Relaxed structures: La2Ag4PbGa

Shear strain was applied to La2Ag4PbGa between [1-100] and [0001]. The strain is the decrease of the right angle between them, in hundredths of a radian. Indices refer to the conventional cell of the ordered crystal (R-3m). On the cubic axes of the simpler crystal in which Ga and Pb aren't told apart, [0001] is of the type <111> and [1-100] is of the type <211>. Only the atoms relaxed in the strained cells.

La2Ag4PbGa (R-3m), +1.8% shear strain between [1-100] and [0001], relaxed in LDA (VASP):
{"group": "C2/m", "cell": {"a": 8.617, "b": 4.975, "c": 8.483, "beta": 108.76}, "sites": [["Ag", "4i", 0.1176, 0, 0.3471], ["Ag", "4i", 0.1235, 0.5, 0.8919], ["Ga", "2a", 0, 0, 0], ["La", "4i", 0.2444, 0, 0.7431], ["Pb", "2d", 0, 0.5, 0.5]]}

La2Ag4PbGa (R-3m), +3.6% shear strain between [1-100] and [0001], relaxed in LDA (VASP):
{"group": "C2/m", "cell": {"a": 8.618, "b": 4.975, "c": 8.435, "beta": 107.84}, "sites": [["Ag", "4i", 0.1184, 0.5, 0.8917], ["Ag", "4i", 0.1187, 0, 0.3475], ["Ga", "2a", 0, 0, 0], ["La", "4i", 0.2424, 0, 0.7436], ["Pb", "2d", 0, 0.5, 0.5]]}

La2Ag4PbGa (R-3m), +5.4% shear strain between [1-100] and [0001], relaxed in LDA (VASP):
{"group": "C2/m", "cell": {"a": 8.62, "b": 4.975, "c": 8.387, "beta": 106.91}, "sites": [["Ag", "4i", 0.1147, 0.5, 0.8913], ["Ag", "4i", 0.1191, 0, 0.3479], ["Ga", "2a", 0, 0, 0], ["La", "4i", 0.2412, 0, 0.7441], ["Pb", "2d", 0, 0.5, 0.5]]}
